Co3Ni4Al7 (P4mm)

The starting structure is that of NiAl (Pm-3m), with 3/7 of the Ni replaced by Co in one ordered arrangement.

Structure relaxed by r2SCAN in the program VASP. Also run on that structure: the hybrid HSE06 (VASP). Relaxed separately: the machine-learned potential PET-OMat-S.

Computing times, on virtual CPUs of a shared Intel Xeon server
Method | k-points | One run
r2SCAN (VASP) | 12×12×2 | not given
v2-sregTM (VASP) | 12×12×2 | not given
LAK (VASP) | 12×12×2 | not given
HSE06 (VASP) | 12×12×2 | not given
PET-OMat-S | n/a | under 1 s on 1 CPU
PBEsol+DMFT (w2dynamics) | 12×12×2 | 17 min on 16 CPUs
One run is the wall time to compute the 14-atom cell from scratch, at fixed geometry with those k-points, plus any analysis of its bands, orbitals and charges, which differs between methods. HSE06 (VASP) takes its exact exchange from every second k-point along each axis. DMFT's k-points and times are for primitive cells, which can have fewer atoms, and one run covers its bands and all the iterations of its loop.

The properties listed below are for a state with no moment on Co or Ni. HSE06 tends to make a metal's bands too wide and its moments too large, so a GGA is often nearer to measurement. The density of states is a broadened average over interpolated bands, and can be 20% or more from the value at the Fermi level itself. A review of the runs doubts the density of states from r2SCAN (VASP), v2-sregTM (VASP) and LAK (VASP), as a missing or small moment may come from starting with too little spin, or none.

The crystal is tetragonal (P4mm). Its primitive cell in extended XYZ format, in Å:
14
Lattice="2.8272 0 0 0 2.8272 0 0 0 20.1642" pbc="T T T"
Al 1.414 1.414 1.416
Al 1.414 1.414 4.331
Al 1.414 1.414 7.249
Al 1.414 1.414 10.09
Al 1.414 1.414 12.994
Al 1.414 1.414 15.828
Al 1.414 1.414 18.667
Co 0 0 8.67
Co 0 0 14.408
Co 0 0 17.25
Ni 0 0 20.109
Ni 0 0 2.877
Ni 0 0 5.795
Ni 0 0 11.548

Property | Method and value
Formation energy (eV/atom) | r2SCAN gives −0.632, PET-OMat-S gives −0.628
Bulk modulus (GPa) | PET-OMat-S gives 164
Density of states within 0.4 eV of E_F (states/eV per atom) | r2SCAN gives 0.47, HSE06 gives 0.24

The force field EAM disagrees on the bulk modulus, giving 114 GPa.

At 0 K, PET-OMat-S finds no imaginary vibration in a supercell of 56 atoms.